Relaxed structures: Nb2SSe3

One point defect at a time was put into Nb2SSe3: S vacancy; S-on-Se antisite (site 3 of 3); N interstitial. The perfect cell has 36 atoms. Its lattice was held, and the atoms relaxed.

A neutral S vacancy in Nb2SSe3 (P-6m2), 36-atom cell, relaxed in r2SCAN+D3(BJ):
{"group": "P31m", "cell": {"a": 5.935, "c": 25.479}, "sites": [["Nb", "1a", 0, 0, 0.2433], ["Nb", "1a", 0, 0, 0.7507], ["Nb", "2b", "1/3", "2/3", 0.2431], ["Nb", "2b", "1/3", "2/3", 0.7508], ["Nb", "3c", 0, 0.3333, 0.497], ["Nb", "3c", 0, 0.3786, 0.996], ["S", "1a", 0, 0, 0.9651], ["S", "2b", "1/3", "2/3", 0.0583], ["S", "2b", "1/3", "2/3", 0.9332], ["Se", "1a", 0, 0, 0.4313], ["Se", "1a", 0, 0, 0.5626], ["Se", "2b", "1/3", "2/3", 0.4313], ["Se", "2b", "1/3", "2/3", 0.5626], ["Se", "3c", 0, 0.3327, 0.1773], ["Se", "3c", 0, 0.3327, 0.8166], ["Se", "3c", 0, 0.3334, 0.6852], ["Se", "3c", 0, 0.3337, 0.3087]]}

A neutral S vacancy in Nb2SSe3 (P-6m2), 36-atom cell, relaxed in rVV10:
{"group": "P31m", "cell": {"a": 6.016, "c": 25.606}, "sites": [["Nb", "1a", 0, 0, 0.2426], ["Nb", "1a", 0, 0, 0.7513], ["Nb", "2b", "1/3", "2/3", 0.2423], ["Nb", "2b", "1/3", "2/3", 0.7514], ["Nb", "3c", 0, 0.3333, 0.4969], ["Nb", "3c", 0, 0.3805, 0.9962], ["S", "1a", 0, 0, 0.9669], ["S", "2b", "1/3", "2/3", 0.059], ["S", "2b", "1/3", "2/3", 0.9327], ["Se", "1a", 0, 0, 0.4303], ["Se", "1a", 0, 0, 0.5635], ["Se", "2b", "1/3", "2/3", 0.4303], ["Se", "2b", "1/3", "2/3", 0.5635], ["Se", "3c", 0, 0.3324, 0.1756], ["Se", "3c", 0, 0.3325, 0.818], ["Se", "3c", 0, 0.3335, 0.6849], ["Se", "3c", 0, 0.3337, 0.3088]]}

A neutral S-on-Se antisite (site 3 of 3) in Nb2SSe3 (P-6m2), 36-atom cell, relaxed in r2SCAN+D3(BJ):
{"group": "P31m", "cell": {"a": 5.935, "c": 25.479}, "sites": [["Nb", "1a", 0, 0, 0.2435], ["Nb", "1a", 0, 0, 0.752], ["Nb", "2b", "1/3", "2/3", 0.2435], ["Nb", "2b", "1/3", "2/3", 0.752], ["Nb", "3c", 0, 0.3293, 0.4959], ["Nb", "3c", 0, 0.3333, 0.9978], ["S", "1a", 0, 0, 0.0576], ["S", "1a", 0, 0, 0.437], ["S", "1a", 0, 0, 0.9381], ["S", "2b", "1/3", "2/3", 0.0576], ["S", "2b", "1/3", "2/3", 0.9381], ["Se", "1a", 0, 0, 0.5633], ["Se", "2b", "1/3", "2/3", 0.4305], ["Se", "2b", "1/3", "2/3", 0.5614], ["Se", "3c", 0, 0.333, 0.3094], ["Se", "3c", 0, 0.3333, 0.8176], ["Se", "3c", 0, 0.3334, 0.1779], ["Se", "3c", 0, 0.3335, 0.6861]]}

A neutral S-on-Se antisite (site 3 of 3) in Nb2SSe3 (P-6m2), 36-atom cell, relaxed in rVV10:
{"group": "P31m", "cell": {"a": 6.016, "c": 25.606}, "sites": [["Nb", "1a", 0, 0, 0.2431], ["Nb", "1a", 0, 0, 0.7523], ["Nb", "2b", "1/3", "2/3", 0.2431], ["Nb", "2b", "1/3", "2/3", 0.7524], ["Nb", "3c", 0, 0.3292, 0.4959], ["Nb", "3c", 0, 0.3333, 0.9978], ["S", "1a", 0, 0, 0.058], ["S", "1a", 0, 0, 0.4366], ["S", "1a", 0, 0, 0.9376], ["S", "2b", "1/3", "2/3", 0.058], ["S", "2b", "1/3", "2/3", 0.9376], ["Se", "1a", 0, 0, 0.5643], ["Se", "2b", "1/3", "2/3", 0.4296], ["Se", "2b", "1/3", "2/3", 0.5623], ["Se", "3c", 0, 0.333, 0.3099], ["Se", "3c", 0, 0.3333, 0.8189], ["Se", "3c", 0, 0.3334, 0.1766], ["Se", "3c", 0, 0.3335, 0.6856]]}

A neutral N interstitial in Nb2SSe3 (P-6m2), 36-atom cell, relaxed in r2SCAN+D3(BJ):
37
Lattice="-5.1398 2.9675 0 0 -5.9349 0 0 0 25.4794" pbc="T T T"
Nb -1.793 -3.007 0.017
Nb -3.505 -0.041 0.017
Nb -0.081 -0.041 0.022
S -0.076 -3.995 1.538
S -1.79 -1.028 1.538
S -3.502 1.94 1.538
Se -5.133 -2.958 4.494
Se -1.707 -2.958 4.493
Se -3.42 0.009 4.493
Nb -3.417 -3.946 6.159
Nb -5.13 -0.978 6.159
Nb -1.704 -0.978 6.158
Se -5.128 -2.955 7.835
Se -1.701 -2.955 7.835
Se -3.414 0.012 7.835
Se -3.356 -3.91 10.88
Se -5.069 -0.943 10.88
Se -1.637 -0.94 10.874
Nb -1.641 -2.914 12.542
Nb -3.349 0.044 12.542
Nb -5.065 -2.919 12.55
Se -3.341 -3.915 14.218
Se -5.066 -0.928 14.218
Se -1.644 -0.944 14.222
Se -4.872 -2.807 16.84
Se -1.72 -2.939 17.608
Se -3.41 -0.012 17.608
N -0.399 -0.225 18.485
Nb -0.065 -4.201 19.13
Nb -3.676 2.052 19.13
Nb -1.951 -1.121 19.448
Se -1.876 -3.182 20.89
Se -3.698 -0.026 20.89
Se -0.137 -0.074 21.11
S -0.081 -3.998 23.98
S -1.796 -1.032 23.978
S -3.508 1.936 23.98

A neutral N interstitial in Nb2SSe3 (P-6m2), 36-atom cell, relaxed in rVV10:
37
Lattice="-5.2096 3.0078 0 0 -6.0155 0 0 0 25.6065" pbc="T T T"
Nb -1.809 -3.043 0.012
Nb -3.544 -0.037 0.012
Nb -0.073 -0.037 0.021
S -0.068 -4.043 1.554
S -1.806 -1.037 1.554
S -3.54 1.971 1.554
Se -5.204 -2.999 4.483
Se -1.732 -3 4.482
Se -3.468 0.008 4.482
Nb -3.465 -4 6.178
Nb -5.202 -0.992 6.178
Nb -1.728 -0.992 6.176
Se -5.199 -2.996 7.886
Se -1.726 -2.996 7.887
Se -3.463 0.011 7.887
Se -3.405 -3.964 10.917
Se -5.141 -0.959 10.917
Se -1.663 -0.955 10.911
Nb -5.138 -2.961 12.619
Nb -1.666 -2.956 12.609
Nb -3.398 0.043 12.609
Se -3.387 -3.972 14.316
Se -1.672 -0.96 14.322
Se -5.138 -0.94 14.316
Se -4.951 -2.853 16.892
Se -1.75 -2.984 17.683
Se -3.464 -0.015 17.683
N -0.4 -0.226 18.588
Nb -0.073 -4.254 19.238
Nb -3.726 2.072 19.238
Nb -1.976 -1.135 19.549
Se -1.904 -3.221 21.027
Se -3.746 -0.031 21.027
Se -0.142 -0.077 21.254
S -0.074 -4.048 24.084
S -1.812 -1.041 24.084
S -3.547 1.968 24.084
